Magnetic moments of Dy3NiGaSe7 (P63)

The starting structure is Materials Project mp-1191327.

Method
VASP relaxed the atoms and the lattice in PBE, with PBE PAW potentials (Ni_pv, Ga_d, Se, Dy_3), a 520 eV cutoff, Gaussian smearing of 0.05 eV and 3×3×4 k-points along the computed cell's own vectors. The spins are collinear and spin–orbit coupling is left out, so no moment has an orbital part. An atom's moment is the part within a sphere round it, so the atoms' moments needn't add up to the cell's. In a test, such moments on V to Ni lay typically 0.2 to 0.4 μB from measured ordered moments. In a test, a search of spin orders like the one below ended with antiparallel spins for three in four known antiferromagnets, and with parallel ones for seven in eight ferromagnets.

Computing times, on virtual CPUs of a shared Intel Xeon server
Method | k-points | Work | Runs | Total CPU time
PBE (VASP) | 3×3×4 | 1 cell of 24 atoms, relaxed | 5 | 3.3 h
A total includes any relaxation, mostly from another method's geometry, and further runs for band edges, spin states, other properties or references, whose cells and meshes can differ.

The 4f electrons of Dy are frozen in the core, as in Dy³⁺, so no computed moment includes theirs. By Hund's rules the free ion has 10 μB, from spin and orbit together, and a crystal's field can lower that. The PBE formation energy is against the pure elements, each relaxed by the same method. It includes the fitted corrections of Wang et al. (2021) that the Materials Project uses: −0.472 eV for each Se. In a test on known compounds, such values lay typically 0.05 eV per atom from measured enthalpies, and over 0.18 in one case of ten. It doesn't show whether the crystal is stable against other compounds.

Structure
The crystal is hexagonal (P63). Its 24-atom cell in POSCAR format:
Dy3NiGaSe7
1.0
9.9948 0 0
-4.9974 8.6558 0
0 0 6.4948
Ni Ga Se Dy
2 2 14 6
Direct
0 0 0.4872
0 0 0.9872
0.6667 0.3333 0.9005
0.3333 0.6667 0.4005
0.4368 0.5188 0.558
0.082 0.5632 0.558
0.4812 0.918 0.558
0.5632 0.4812 0.058
0.918 0.4368 0.058
0.5188 0.082 0.058
0.6667 0.3333 0.5293
0.3333 0.6667 0.0293
0.8693 0.1031 0.7283
0.2338 0.1307 0.7283
0.8969 0.7662 0.7283
0.1307 0.8969 0.2283
0.7662 0.8693 0.2283
0.1031 0.2338 0.2283
0.1584 0.3742 0.8227
0.2158 0.8416 0.8227
0.6258 0.7842 0.8227
0.8416 0.6258 0.3227
0.7842 0.1584 0.3227
0.3742 0.2158 0.3227

Spin moments in μB, without the 4f electrons of Dy, in the same order of atoms:
PBE: 1.08 −1.08 0.00 0.00 −0.01 −0.01 −0.01 0.01 0.01 0.01 0.00 0.00 0.03 0.03 0.03 −0.03 −0.03 −0.03 0.02 0.02 0.02 −0.02 −0.02 −0.02

Results
Property | Method and value
Net spin moment of the 24-atom cell, without the 4f electrons of Dy | PBE gives 0.00 μB
Formation energy | PBE gives −1.568 eV/atom
Volume | PBE gives 23.41 Å³ per atom

In PBE the state given has antiparallel spins that cancel, and a gap at the computed k-points. Its spins started with sizes of 3 μB on Ni. The crystal was first relaxed from a start with parallel spins, and one other pattern of signs was then tried at that geometry. That lay 43 meV per atom of Ni below the first state, so it was relaxed in its turn and is the one given. The first had parallel spins, with a net moment of 4.00 μB for this cell. An order that wasn't tried may lie lower. The relaxation kept the symmetry of the atoms and their starting spins. Any distortions of under 0.02 Å were then averaged out.